Relaxed structures: Sn3GeSe8

Sheets with different numbers of layers were taken from layered Sn3GeSe8, stacked as in the bulk. Each sheet stands free in vacuum, and its atoms and in-plane lattice relaxed.

Sn3GeSe8 (P2/m), relaxed in r2SCAN+D3(BJ) (VASP):
{"group": "P2/m", "cell": {"a": 8.982, "b": 3.771, "c": 9.031, "beta": 92.94}, "sites": [["Ge", "1a", 0, 0, 0], ["Se", "2m", 0.0379, 0, 0.7206], ["Se", "2m", 0.4652, 0, 0.7975], ["Se", "2n", 0.1973, 0.5, 0.0483], ["Se", "2n", 0.2864, 0.5, 0.4619], ["Sn", "1g", 0.5, 0, 0.5], ["Sn", "2n", 0.2514, 0.5, 0.7586]]}

Sn3GeSe8 (P2/m), relaxed in PBE+D3(BJ) (GPAW):
{"group": "P2/m", "cell": {"a": 8.83, "b": 3.782, "c": 8.893, "beta": 95.2}, "sites": [["Ge", "1a", 0, 0, 0], ["Se", "2m", 0.035, 0, 0.7154], ["Se", "2m", 0.4755, 0, 0.8048], ["Se", "2n", 0.203, 0.5, 0.0567], ["Se", "2n", 0.2799, 0.5, 0.4587], ["Sn", "1g", 0.5, 0, 0.5], ["Sn", "2n", 0.2545, 0.5, 0.7618]]}

A sheet of Sn3GeSe8 (P2/m), 1 layer, relaxed in r2SCAN+D3(BJ) (VASP):
12
Lattice="13.0382 0 0 0 3.768 0 0 0 16.3559" pbc="T T F"
Se 8.707 0 6.566
Se 5.394 1.884 6.602
Se 2.06 0 6.662
Se 12.064 1.884 6.659
Sn 9.831 1.884 8.14
Ge 0 0 8.178
Sn 6.519 0 8.178
Sn 3.208 1.884 8.216
Se 10.978 0 9.694
Se 0.974 1.884 9.697
Se 4.332 0 9.789
Se 7.644 1.884 9.754

A sheet of Sn3GeSe8 (P2/m), 1 layer, relaxed in PBE+D3(BJ) (GPAW):
12
Lattice="13.0329 0 0 0 3.768 0 0 0 16.3559" pbc="T T F"
Se 8.702 0 6.545
Se 2.059 0 6.639
Se 5.392 1.884 6.58
Se 12.064 1.884 6.639
Sn 9.827 1.884 8.14
Ge 0 0 8.178
Sn 6.516 0 8.178
Sn 3.206 1.884 8.216
Se 10.974 0 9.716
Se 0.969 1.884 9.717
Se 4.331 0 9.811
Se 7.641 1.884 9.776

A sheet of Sn3GeSe8 (P2/m), 2 layers, relaxed in r2SCAN+D3(BJ) (VASP):
24
Lattice="13.0479 0 0 0 3.7707 0 0 0 22.3367" pbc="T T F"
Se 8.724 0 6.43
Se 5.394 1.885 6.477
Se 12.086 1.885 6.547
Se 2.069 0 6.56
Sn 6.533 0 8.039
Sn 9.841 1.885 8.009
Ge 0.005 0 8.071
Sn 3.218 1.885 8.111
Se 10.976 0 9.573
Se 0.976 1.885 9.59
Se 7.655 1.885 9.613
Se 4.355 0 9.673
Se 2.125 0 12.663
Se 5.505 1.885 12.747
Se 11.874 1.885 12.724
Se 8.553 0 12.764
Sn 3.263 1.885 14.225
Ge 6.476 0 14.266
Sn 12.996 0 14.297
Sn 9.688 1.885 14.328
Se 4.412 0 15.777
Se 7.443 1.885 15.79
Se 10.805 0 15.907
Se 1.087 1.885 15.86

A sheet of Sn3GeSe8 (P2/m), 2 layers, relaxed in PBE+D3(BJ) (GPAW):
24
Lattice="13.0627 0 0 0 3.7773 0 0 0 22.3367" pbc="T T F"
Se 8.721 0 6.522
Se 5.375 1.889 6.578
Se 2.057 0 6.681
Se 12.098 1.889 6.664
Sn 6.529 0 8.149
Sn 9.837 1.889 8.124
Ge 13.053 0 8.212
Sn 3.209 1.889 8.249
Se 10.961 0 9.719
Se 0.959 1.889 9.747
Se 7.652 1.889 9.742
Se 4.361 0 9.823
Se 2.127 0 12.514
Se 8.59 0 12.618
Se 5.529 1.889 12.59
Se 11.899 1.889 12.595
Ge 6.498 0 14.125
Sn 3.28 1.889 14.087
Sn 13.022 0 14.188
Sn 9.714 1.889 14.212
Se 4.431 0 15.655
Se 7.453 1.889 15.673
Se 10.83 0 15.815
Se 1.113 1.889 15.759
